Pd2AlCu (Pmma)

Pd2AlCu was modelled from PdIn (Pm-3m) by replacing In by Ga, then replacing Ga by Cu, then making a 2 + 2 superlattice of Cu and Al (110) planes.

We optimised the atoms and lattice with plane-wave r2SCAN in our DFT code, keeping the symmetry. For comparison we relaxed it with the hybrid HSE06 (our DFT code) and PBEsol (our DFT code).

Computing times, on virtual CPUs of a shared AMD EPYC server
Method | k-points | One run
r2SCAN (our DFT code) | 12×8×4 | 68 s on 1 CPU
r2SCAN (GPAW) | 12×8×4 | not given
PBEsol (our DFT code) | 12×8×4 | 64 s on 1 CPU
HSE06 (our DFT code) | 11×8×4 | 54 s on 6 CPUs
One run is the wall time to compute the 8-atom cell from scratch, at fixed geometry with those k-points, plus any analysis of its bands, orbitals and charges, which differs between methods.

HSE06 tends to make a metal's bands too wide and its moments too large, so a GGA is often nearer to measurement. The density of states is a broadened average over interpolated bands, and can be 20% or more from the value at the Fermi level itself.

data_Pd2AlCu
_symmetry_space_group_name_H-M 'Pmma'
_symmetry_Int_Tables_number 51
_cell_length_a 4.043
_cell_length_b 3.372
_cell_length_c 7.99
_cell_angle_alpha 90
_cell_angle_beta 90
_cell_angle_gamma 90
loop_
_atom_site_label
_atom_site_fract_x
_atom_site_fract_y
_atom_site_fract_z
Pd1 0.25 0 0.3802
Pd2 0.75 0 0.1271
Al1 0.25 0.5 0.6379
Cu1 0.25 0.5 0.1215

At 0 K, PBEsol finds no imaginary vibration at the zone centre, though the machine-learned potential SevenNet-0 finds it unstable, with imaginary vibration in a supercell of 64 atoms (down to 38i cm⁻¹).

Formation energy (eV/atom): r2SCAN gives −0.607, HSE06 gives −0.745, PBEsol gives −0.607
Volume per atom (Å³): r2SCAN gives 13.62, HSE06 gives 13.75, PBEsol gives 13.44
Bulk modulus (GPa): PBEsol gives 179
Density of states within 0.4 eV of E_F (states/eV per atom): r2SCAN gives 0.27, HSE06 gives 0.20, PBEsol gives 0.27
Shear modulus (GPa): PBEsol gives 65
Debye temperature from elasticity (K): PBEsol gives 371

It has no band gap in r2SCAN. It has none in HSE06 either. The machine-learned potential SevenNet-0 disagrees on the shear modulus, giving 28 GPa. The force field EAM has no result, as it relaxes the crystal to another structure.